Hf2GaN (P63/mmc)

The starting structure is a calculated one, made by putting other elements into a structure from the Materials Project or the Crystallography Open Database and relaxing it with the learned potential PET-OMat.

We optimised the atoms and lattice with plane-wave r2SCAN in our DFT code, keeping the symmetry. For comparison we relaxed it with PBEsol (our DFT code) and the machine-learned potential PET-MAD-S 1.6.

Computing times, on virtual CPUs of a shared AMD EPYC server
Method | k-points | One run
r2SCAN (our DFT code) | 13×13×3 | 41 s on 1 CPU
r2SCAN (VASP) | 13×13×3 | not given
PBEsol (our DFT code) | 13×13×3 | 26 s on 1 CPU
r2SCAN+SOC (our DFT code) | 13×13×3 | 75 s on 2 CPUs
v2-sregTM (VASP) | 13×13×3 | not given
HSE06 (our DFT code) | 12×12×3 | 42 s on 8 CPUs
HSE12 (our DFT code) | 12×12×3 | 47 s on 8 CPUs
PET-MAD-S 1.6 | n/a | under 1 s on 1 CPU
One run is the wall time to compute the 8-atom cell from scratch, at fixed geometry with those k-points, plus any analysis of its bands, orbitals and charges, which differs between methods.

The density of states is a broadened average over interpolated bands, and can be 20% or more from the value at the Fermi level itself.

The crystal is hexagonal (P63/mmc). Its primitive cell in fractional coordinates:
a, b, c = 3.205, 3.205, 13.832 Å; α, β, γ = 90°, 90°, 120°
N 0 0 0
N 0 0 0.5
Ga 0.3333 0.6667 0.25
Ga 0.6667 0.3333 0.75
Hf 0.3333 0.6667 0.5913
Hf 0.6667 0.3333 0.4087
Hf 0.6667 0.3333 0.0913
Hf 0.3333 0.6667 0.9087

At 0 K, PBEsol finds no imaginary vibration at the zone centre.

Formation energy (eV/atom): r2SCAN gives −1.215, PBEsol gives −1.225, PET-MAD-S 1.6 gives −1.218
Volume per atom (Å³): r2SCAN gives 15.38, PBEsol gives 15.13, PET-MAD-S 1.6 gives 15.48
Bulk modulus (GPa): PBEsol gives 171, PET-MAD-S 1.6 gives 152
Density of states at E_F (states/eV per atom): r2SCAN gives 0.29, PBEsol gives 0.30
Shear modulus (GPa): PBEsol gives 107, PET-MAD-S 1.6 gives 110
Debye temperature from elasticity (K): PBEsol gives 396, PET-MAD-S 1.6 gives 403
Highest phonon at Γ (cm⁻¹): PBEsol gives 549, PET-MAD-S 1.6 gives 528

It has no band gap in r2SCAN, and the states at the Fermi level are mainly Hf d. It has none in HSE06 or HSE12 either.